Relaxed structures: Ta5Al3

In Ta5Al3, one Ta atom in 20 (site 1 of 3) was replaced by Ti, Nb or W. All runs used one cell of 32 atoms, in which the atoms and the lattice relaxed.

Ta5Al3 (Cmmm), relaxed in r2SCAN:
{"group": "Cmmm", "cell": {"a": 8.549, "b": 8.701, "c": 3.66}, "sites": [["Al", "2b", 0, 0.5, 0], ["Al", "4j", 0, 0.2482, 0.5], ["Ta", "2a", 0, 0, 0], ["Ta", "4e", 0.25, 0.25, 0], ["Ta", "4h", 0.2435, 0.5, 0.5]]}

Ta5Al3 (Cmmm), relaxed in PBEsol:
{"group": "Cmmm", "cell": {"a": 8.549, "b": 8.669, "c": 3.617}, "sites": [["Al", "2b", 0, 0.5, 0], ["Al", "4j", 0, 0.2488, 0.5], ["Ta", "2a", 0, 0, 0], ["Ta", "4e", 0.25, 0.25, 0], ["Ta", "4h", 0.2456, 0.5, 0.5]]}

Ta5Al3 (Cmmm), relaxed in HSE06:
{"group": "Cmmm", "cell": {"a": 8.499, "b": 8.722, "c": 3.678}, "sites": [["Al", "2b", 0, 0.5, 0], ["Al", "4j", 0, 0.2458, 0.5], ["Ta", "2a", 0, 0, 0], ["Ta", "4e", 0.25, 0.25, 0], ["Ta", "4h", 0.2414, 0.5, 0.5]]}

Ta5Al3 (Cmmm), relaxed in HSE12:
{"group": "Cmmm", "cell": {"a": 8.459, "b": 8.721, "c": 3.695}, "sites": [["Al", "2b", 0, 0.5, 0], ["Al", "4j", 0, 0.2444, 0.5], ["Ta", "2a", 0, 0, 0], ["Ta", "4e", 0.25, 0.25, 0], ["Ta", "4h", 0.2394, 0.5, 0.5]]}

Ti substituting for Ta (site 1 of 3) in Ta5Al3 (Cmmm), 1 in 20, relaxed in r2SCAN:
{"group": "Immm", "cell": {"a": 8.549, "b": 8.664, "c": 14.666}, "sites": [["Al", "2b", 0, 0.5, 0.5], ["Al", "2d", 0, 0.5, 0], ["Al", "4j", 0, 0.5, 0.2495], ["Al", "8l", 0, 0.2458, 0.1245], ["Al", "8l", 0, 0.2485, 0.3751], ["Ta", "2c", 0, 0, 0.5], ["Ta", "4i", 0, 0, 0.2511], ["Ta", "8k", 0.25, 0.25, 0.25], ["Ta", "8m", 0.2427, 0.5, 0.1245], ["Ta", "8m", 0.2428, 0.5, 0.3748], ["Ta", "8n", 0.2499, 0.2513, 0.5], ["Ti", "2a", 0, 0, 0]]}

Ti substituting for Ta (site 1 of 3) in Ta5Al3 (Cmmm), 1 in 20, relaxed in PBEsol:
{"group": "Immm", "cell": {"a": 8.556, "b": 8.634, "c": 14.477}, "sites": [["Al", "2b", 0, 0.5, 0.5], ["Al", "2d", 0, 0.5, 0], ["Al", "4j", 0, 0.5, 0.2495], ["Al", "8l", 0, 0.2464, 0.1244], ["Al", "8l", 0, 0.2493, 0.375], ["Ta", "2c", 0, 0, 0.5], ["Ta", "4i", 0, 0, 0.2509], ["Ta", "8k", 0.25, 0.25, 0.25], ["Ta", "8m", 0.2448, 0.5, 0.1245], ["Ta", "8m", 0.2451, 0.5, 0.3748], ["Ta", "8n", 0.2497, 0.2514, 0.5], ["Ti", "2a", 0, 0, 0]]}

Ti substituting for Ta (site 1 of 3) in Ta5Al3 (Cmmm), 1 in 20, relaxed in HSE06:
{"group": "Immm", "cell": {"a": 8.481, "b": 8.687, "c": 14.775}, "sites": [["Al", "2b", 0, 0.5, 0.5], ["Al", "2d", 0, 0.5, 0], ["Al", "4j", 0, 0.5, 0.2495], ["Al", "8l", 0, 0.2431, 0.1246], ["Al", "8l", 0, 0.246, 0.3753], ["Ta", "2c", 0, 0, 0.5], ["Ta", "4i", 0, 0, 0.2513], ["Ta", "8k", 0.25, 0.25, 0.25], ["Ta", "8m", 0.2404, 0.5, 0.1245], ["Ta", "8m", 0.2406, 0.5, 0.3748], ["Ta", "8n", 0.2495, 0.2486, 0], ["Ti", "2a", 0, 0, 0]]}

Nb substituting for Ta (site 1 of 3) in Ta5Al3 (Cmmm), 1 in 20, relaxed in r2SCAN:
{"group": "Immm", "cell": {"a": 8.559, "b": 8.705, "c": 14.62}, "sites": [["Al", "2b", 0, 0.5, 0.5], ["Al", "2d", 0, 0.5, 0], ["Al", "4j", 0, 0.5, 0.2502], ["Al", "8l", 0, 0.2485, 0.3748], ["Al", "8l", 0, 0.2487, 0.1248], ["Nb", "2a", 0, 0, 0], ["Ta", "2c", 0, 0, 0.5], ["Ta", "4i", 0, 0, 0.2499], ["Ta", "8k", 0.25, 0.25, 0.25], ["Ta", "8m", 0.244, 0.5, 0.1252], ["Ta", "8m", 0.2441, 0.5, 0.3752], ["Ta", "8n", 0.2489, 0.2491, 0.5]]}

Nb substituting for Ta (site 1 of 3) in Ta5Al3 (Cmmm), 1 in 20, relaxed in PBEsol:
{"group": "Immm", "cell": {"a": 8.554, "b": 8.675, "c": 14.447}, "sites": [["Al", "2b", 0, 0.5, 0.5], ["Al", "2d", 0, 0.5, 0], ["Al", "4j", 0, 0.5, 0.2503], ["Al", "8l", 0, 0.2492, 0.3748], ["Al", "8l", 0, 0.2492, 0.1248], ["Nb", "2a", 0, 0, 0], ["Ta", "2c", 0, 0, 0.5], ["Ta", "4i", 0, 0, 0.2499], ["Ta", "8k", 0.25, 0.25, 0.25], ["Ta", "8m", 0.2459, 0.5, 0.1252], ["Ta", "8m", 0.2464, 0.5, 0.3753], ["Ta", "8n", 0.249, 0.2491, 0.5]]}

Nb substituting for Ta (site 1 of 3) in Ta5Al3 (Cmmm), 1 in 20, relaxed in HSE06:
{"group": "Immm", "cell": {"a": 8.505, "b": 8.729, "c": 14.691}, "sites": [["Al", "2b", 0, 0.5, 0.5], ["Al", "2d", 0, 0.5, 0], ["Al", "4j", 0, 0.5, 0.2503], ["Al", "8l", 0, 0.2461, 0.1247], ["Al", "8l", 0, 0.2463, 0.3747], ["Nb", "2a", 0, 0, 0], ["Ta", "2c", 0, 0, 0.5], ["Ta", "4i", 0, 0, 0.2499], ["Ta", "8k", 0.25, 0.25, 0.25], ["Ta", "8m", 0.242, 0.5, 0.1252], ["Ta", "8m", 0.2424, 0.5, 0.3753], ["Ta", "8n", 0.2486, 0.2492, 0.5]]}

W substituting for Ta (site 1 of 3) in Ta5Al3 (Cmmm), 1 in 20, relaxed in r2SCAN:
{"group": "Immm", "cell": {"a": 8.553, "b": 8.7, "c": 14.548}, "sites": [["Al", "2b", 0, 0.5, 0.5], ["Al", "2d", 0, 0.5, 0], ["Al", "4j", 0, 0.5, 0.2511], ["Al", "8l", 0, 0.2464, 0.1239], ["Al", "8l", 0, 0.2491, 0.375], ["Ta", "2c", 0, 0, 0.5], ["Ta", "4i", 0, 0, 0.2504], ["Ta", "8k", 0.25, 0.25, 0.25], ["Ta", "8m", 0.2435, 0.5, 0.1252], ["Ta", "8m", 0.2473, 0.5, 0.3765], ["Ta", "8n", 0.2491, 0.2489, 0.5], ["W", "2a", 0, 0, 0]]}

W substituting for Ta (site 1 of 3) in Ta5Al3 (Cmmm), 1 in 20, relaxed in PBEsol:
{"group": "Immm", "cell": {"a": 8.542, "b": 8.661, "c": 14.419}, "sites": [["Al", "2b", 0, 0.5, 0.5], ["Al", "2d", 0, 0.5, 0], ["Al", "4j", 0, 0.5, 0.2509], ["Al", "8l", 0, 0.2466, 0.1238], ["Al", "8l", 0, 0.2493, 0.3749], ["Ta", "2c", 0, 0, 0.5], ["Ta", "4i", 0, 0, 0.2502], ["Ta", "8k", 0.25, 0.25, 0.25], ["Ta", "8m", 0.245, 0.5, 0.1252], ["Ta", "8m", 0.2484, 0.5, 0.3765], ["Ta", "8n", 0.2489, 0.2489, 0.5], ["W", "2a", 0, 0, 0]]}

W substituting for Ta (site 1 of 3) in Ta5Al3 (Cmmm), 1 in 20, relaxed in HSE06:
{"group": "Immm", "cell": {"a": 8.523, "b": 8.724, "c": 14.579}, "sites": [["Al", "2b", 0, 0.5, 0.5], ["Al", "2d", 0, 0.5, 0], ["Al", "4j", 0, 0.5, 0.2513], ["Al", "8l", 0, 0.2446, 0.124], ["Al", "8l", 0, 0.2476, 0.375], ["Ta", "2c", 0, 0, 0.5], ["Ta", "4i", 0, 0, 0.2505], ["Ta", "8k", 0.25, 0.25, 0.25], ["Ta", "8m", 0.2423, 0.5, 0.1252], ["Ta", "8m", 0.2465, 0.5, 0.3766], ["Ta", "8n", 0.249, 0.2488, 0.5], ["W", "2a", 0, 0, 0]]}

W substituting for Ta (site 1 of 3) in Ta5Al3 (Cmmm), 1 in 20, relaxed in HSE12:
{"group": "Immm", "cell": {"a": 8.48, "b": 8.724, "c": 14.647}, "sites": [["Al", "2b", 0, 0.5, 0.5], ["Al", "2d", 0, 0.5, 0], ["Al", "4j", 0, 0.5, 0.2515], ["Al", "8l", 0, 0.2434, 0.124], ["Al", "8l", 0, 0.2462, 0.375], ["Ta", "2c", 0, 0, 0.5], ["Ta", "4i", 0, 0, 0.2503], ["Ta", "8k", 0.25, 0.25, 0.25], ["Ta", "8m", 0.2405, 0.5, 0.1253], ["Ta", "8m", 0.2451, 0.5, 0.3766], ["Ta", "8n", 0.249, 0.2486, 0.5], ["W", "2a", 0, 0, 0]]}
